Relaxed structures: Cr3C

In Cr3C, every Cr atom was replaced by Ti, V, Mo or W. Each began in the structure of Cr3C, and the atoms and the lattice relaxed within its symmetry.

Cr3C (Pnma), relaxed in r2SCAN:
{"group": "Pnma", "cell": {"a": 5.185, "b": 6.58, "c": 4.481}, "sites": [["C", "4c", 0.1267, 0.75, 0.43], ["Cr", "4c", 0.0263, 0.25, 0.1562], ["Cr", "8d", 0.1742, 0.0567, 0.6603]]}

Cr3C (Pnma), relaxed in PBEsol:
{"group": "Pnma", "cell": {"a": 5.139, "b": 6.58, "c": 4.461}, "sites": [["C", "4c", 0.1261, 0.75, 0.4321], ["Cr", "4c", 0.029, 0.25, 0.1559], ["Cr", "8d", 0.177, 0.0593, 0.6572]]}

Cr3C (Pnma), relaxed in r2SCAN+rVV10:
{"group": "Pnma", "cell": {"a": 5.177, "b": 6.569, "c": 4.468}, "sites": [["C", "4c", 0.1263, 0.75, 0.4298], ["Cr", "4c", 0.0262, 0.25, 0.1552], ["Cr", "8d", 0.1745, 0.0565, 0.66]]}

Cr3C (Pnma), relaxed in HSE06:
{"group": "Pnma", "cell": {"a": 5.19, "b": 6.474, "c": 4.437}, "sites": [["C", "4c", 0.1256, 0.75, 0.4293], ["Cr", "4c", 0.0195, 0.25, 0.15], ["Cr", "8d", 0.1683, 0.0523, 0.6673]]}

Cr3C (Pnma), relaxed in HISS:
{"group": "Pnma", "cell": {"a": 5.208, "b": 6.431, "c": 4.39}, "sites": [["C", "4c", 0.1243, 0.75, 0.4295], ["Cr", "4c", 0.0187, 0.25, 0.1453], ["Cr", "8d", 0.1648, 0.0511, 0.6695]]}

Ti3C (Pnma), relaxed in r2SCAN:
{"group": "Pnma", "cell": {"a": 5.645, "b": 7.395, "c": 5.116}, "sites": [["C", "4c", 0.1362, 0.75, 0.4463], ["Ti", "4c", 0.0427, 0.25, 0.1839], ["Ti", "8d", 0.1778, 0.0638, 0.6558]]}

Ti3C (Pnma), relaxed in PBEsol:
{"group": "Pnma", "cell": {"a": 5.629, "b": 7.273, "c": 5.063}, "sites": [["C", "4c", 0.1343, 0.75, 0.4461], ["Ti", "4c", 0.0407, 0.25, 0.1785], ["Ti", "8d", 0.1781, 0.0625, 0.6551]]}

Ti3C (Pnma), relaxed in r2SCAN+rVV10:
{"group": "Pnma", "cell": {"a": 5.636, "b": 7.374, "c": 5.103}, "sites": [["C", "4c", 0.1359, 0.75, 0.4458], ["Ti", "4c", 0.0422, 0.25, 0.1827], ["Ti", "8d", 0.178, 0.0636, 0.6554]]}

Ti3C (Pnma), relaxed in HSE06:
{"group": "Pnma", "cell": {"a": 5.612, "b": 7.399, "c": 5.091}, "sites": [["C", "4c", 0.1369, 0.75, 0.4473], ["Ti", "4c", 0.0435, 0.25, 0.1865], ["Ti", "8d", 0.1765, 0.0648, 0.6565]]}

Ti3C (Pnma), relaxed in HISS:
{"group": "Pnma", "cell": {"a": 5.585, "b": 7.389, "c": 5.075}, "sites": [["C", "4c", 0.1378, 0.75, 0.4475], ["Ti", "4c", 0.0435, 0.25, 0.1871], ["Ti", "8d", 0.1761, 0.0654, 0.6564]]}

V3C (Pnma), relaxed in r2SCAN+rVV10:
{"group": "Pnma", "cell": {"a": 5.458, "b": 6.571, "c": 4.825}, "sites": [["C", "4c", 0.1318, 0.75, 0.448], ["V", "4c", 0.0309, 0.25, 0.1603], ["V", "8d", 0.1779, 0.0591, 0.6541]]}

V3C (Pnma), relaxed in HSE06:
{"group": "Pnma", "cell": {"a": 5.429, "b": 6.49, "c": 4.848}, "sites": [["C", "4c", 0.1308, 0.75, 0.4513], ["V", "4c", 0.0306, 0.25, 0.162], ["V", "8d", 0.179, 0.0597, 0.654]]}

V3C (Pnma), relaxed in HISS:
{"group": "Pnma", "cell": {"a": 5.367, "b": 6.45, "c": 4.866}, "sites": [["C", "4c", 0.1277, 0.75, 0.4487], ["V", "4c", 0.0281, 0.25, 0.1627], ["V", "8d", 0.183, 0.0576, 0.6502]]}

Mo3C (Pnma), relaxed in r2SCAN:
{"group": "Pnma", "cell": {"a": 5.578, "b": 7.407, "c": 4.956}, "sites": [["C", "4c", 0.1254, 0.75, 0.4354], ["Mo", "4c", 0.0337, 0.25, 0.1667], ["Mo", "8d", 0.1789, 0.0669, 0.6672]]}

Mo3C (Pnma), relaxed in PBEsol:
{"group": "Pnma", "cell": {"a": 5.536, "b": 7.378, "c": 4.923}, "sites": [["C", "4c", 0.1243, 0.75, 0.4357], ["Mo", "4c", 0.0346, 0.25, 0.1653], ["Mo", "8d", 0.1798, 0.0675, 0.6659]]}

Mo3C (Pnma), relaxed in r2SCAN+rVV10:
{"group": "Pnma", "cell": {"a": 5.57, "b": 7.388, "c": 4.944}, "sites": [["C", "4c", 0.1252, 0.75, 0.4354], ["Mo", "4c", 0.0335, 0.25, 0.1658], ["Mo", "8d", 0.179, 0.0666, 0.6669]]}

Mo3C (Pnma), relaxed in HSE06:
{"group": "Pnma", "cell": {"a": 5.552, "b": 7.343, "c": 4.93}, "sites": [["C", "4c", 0.1263, 0.75, 0.4363], ["Mo", "4c", 0.0322, 0.25, 0.166], ["Mo", "8d", 0.1771, 0.0663, 0.6689]]}

Mo3C (Pnma), relaxed in HISS:
{"group": "Pnma", "cell": {"a": 5.558, "b": 7.285, "c": 4.913}, "sites": [["C", "4c", 0.1279, 0.75, 0.437], ["Mo", "4c", 0.0297, 0.25, 0.1647], ["Mo", "8d", 0.1742, 0.0647, 0.6708]]}

W3C (Pnma), unstable to distortion according to a learned potential, relaxed in PBEsol:
{"group": "Pnma", "cell": {"a": 5.523, "b": 7.516, "c": 4.95}, "sites": [["C", "4c", 0.1212, 0.75, 0.4342], ["W", "4c", 0.0382, 0.25, 0.1682], ["W", "8d", 0.183, 0.0695, 0.6679]]}

W3C (Pnma), unstable to distortion according to a learned potential, relaxed in r2SCAN+rVV10:
{"group": "Pnma", "cell": {"a": 5.539, "b": 7.517, "c": 4.96}, "sites": [["C", "4c", 0.1218, 0.75, 0.4347], ["W", "4c", 0.0376, 0.25, 0.1685], ["W", "8d", 0.183, 0.0691, 0.6683]]}

W3C (Pnma), unstable to distortion according to a learned potential, relaxed in HSE06:
{"group": "Pnma", "cell": {"a": 5.532, "b": 7.506, "c": 4.96}, "sites": [["C", "4c", 0.1218, 0.75, 0.4349], ["W", "4c", 0.0377, 0.25, 0.1687], ["W", "8d", 0.1825, 0.0695, 0.6692]]}

W3C (Pnma), unstable to distortion according to a learned potential, relaxed in HISS:
{"group": "Pnma", "cell": {"a": 5.519, "b": 7.471, "c": 4.947}, "sites": [["C", "4c", 0.1227, 0.75, 0.4363], ["W", "4c", 0.0374, 0.25, 0.1683], ["W", "8d", 0.1818, 0.0693, 0.67]]}

W3C (Pnma), held on the lattice of Cr3C, relaxed in r2SCAN:
{"group": "Pnma", "cell": {"a": 5.185, "b": 6.58, "c": 4.481}, "sites": [["C", "4c", 0.1189, 0.75, 0.4375], ["W", "4c", 0.0303, 0.25, 0.1462], ["W", "8d", 0.182, 0.0609, 0.6629]]}

W3C (Pnma), held on the lattice of Cr3C, relaxed in PBEsol:
{"group": "Pnma", "cell": {"a": 5.139, "b": 6.58, "c": 4.461}, "sites": [["C", "4c", 0.1187, 0.75, 0.4372], ["W", "4c", 0.0305, 0.25, 0.1468], ["W", "8d", 0.1825, 0.0614, 0.6625]]}

W3C (Pnma), held on the lattice of Cr3C, relaxed in r2SCAN+rVV10:
{"group": "Pnma", "cell": {"a": 5.176, "b": 6.57, "c": 4.468}, "sites": [["C", "4c", 0.1187, 0.75, 0.4372], ["W", "4c", 0.0302, 0.25, 0.1457], ["W", "8d", 0.182, 0.0608, 0.6627]]}

W3C (Pnma), held on the lattice of Cr3C, relaxed in HSE06:
{"group": "Pnma", "cell": {"a": 5.191, "b": 6.473, "c": 4.437}, "sites": [["C", "4c", 0.1182, 0.75, 0.4379], ["W", "4c", 0.0298, 0.25, 0.1429], ["W", "8d", 0.1814, 0.0598, 0.6632]]}

W3C (Pnma), held on the lattice of Cr3C, relaxed in HISS:
{"group": "Pnma", "cell": {"a": 5.21, "b": 6.429, "c": 4.39}, "sites": [["C", "4c", 0.1181, 0.75, 0.4373], ["W", "4c", 0.0301, 0.25, 0.1414], ["W", "8d", 0.1806, 0.0594, 0.6629]]}
